Relaxed structures: GaAlP2

Superlattices of GaAlP2 and InAlP2 were built with (001) interfaces. Each has n planes of Ga and then n of In, and n was varied. Indices refer to the conventional cell of the ordered crystal (Pmc21). On the hexagonal axes of the simpler crystal in which Al and Ga aren't told apart, (001) is of the type {0001}. Each stands free: its atoms and lattice relaxed, so the two kinds of layer share one in-plane lattice. The two pure crystals are given unstrained, in the same structure.

GaAlP2 (Pmc21), relaxed in LDA (VASP):
{"group": "Pmc2_1", "cell": {"a": 3.824, "b": 6.616, "c": 6.294}, "sites": [["Al", "2a", 0, 0.333, 0], ["Ga", "2b", 0.5, 0.166, 0.5009], ["P", "2a", 0, 0.332, 0.3752], ["P", "2b", 0.5, 0.1659, 0.8738]]}

InGaAl2P4 (Pm), 1 + 1 superlattice, relaxed in LDA (VASP):
{"group": "Pm", "cell": {"a": 6.418, "b": 3.896, "c": 6.749, "beta": 90.1}, "sites": [["Al", "1a", 0.0007, 0, 0.3369], ["Al", "1a", 0.5, 0, 0.6685], ["Ga", "1b", 0.9994, 0.5, 0.8287], ["In", "1b", 0.4973, 0.5, 0.1649], ["P", "1a", 0.1293, 0, 0.6689], ["P", "1a", 0.6356, 0, 0.3499], ["P", "1b", 0.1058, 0.5, 0.1641], ["P", "1b", 0.632, 0.5, 0.8182]]}

InGaAl2P4 (Pm), 2 + 2 superlattice, relaxed in LDA (VASP):
{"group": "Pm", "cell": {"a": 6.742, "b": 3.897, "c": 12.847, "beta": 90.08}, "sites": [["Al", "1a", 0.3337, 0, 0.0057], ["Al", "1a", 0.3365, 0, 0.4946], ["Al", "1a", 0.6646, 0, 0.7561], ["Al", "1a", 0.6662, 0, 0.2449], ["Ga", "1b", 0.1675, 0.5, 0.2477], ["Ga", "1b", 0.8331, 0.5, 0.0012], ["In", "1b", 0.169, 0.5, 0.7494], ["In", "1b", 0.8289, 0.5, 0.497], ["P", "1a", 0.3343, 0, 0.309], ["P", "1a", 0.3457, 0, 0.8236], ["P", "1a", 0.6505, 0, 0.572], ["P", "1a", 0.669, 0, 0.0615], ["P", "1b", 0.1652, 0.5, 0.0637], ["P", "1b", 0.1812, 0.5, 0.5544], ["P", "1b", 0.822, 0.5, 0.8174], ["P", "1b", 0.8327, 0.5, 0.3017]]}

InAlP2 (Pmc21), relaxed in LDA (VASP):
{"group": "Pmc2_1", "cell": {"a": 3.97, "b": 6.878, "c": 6.537}, "sites": [["Al", "2a", 0, 0.3366, 0.9991], ["In", "2b", 0.5, 0.171, 0.502], ["P", "2a", 0, 0.3484, 0.3602], ["P", "2b", 0.5, 0.1797, 0.8886]]}
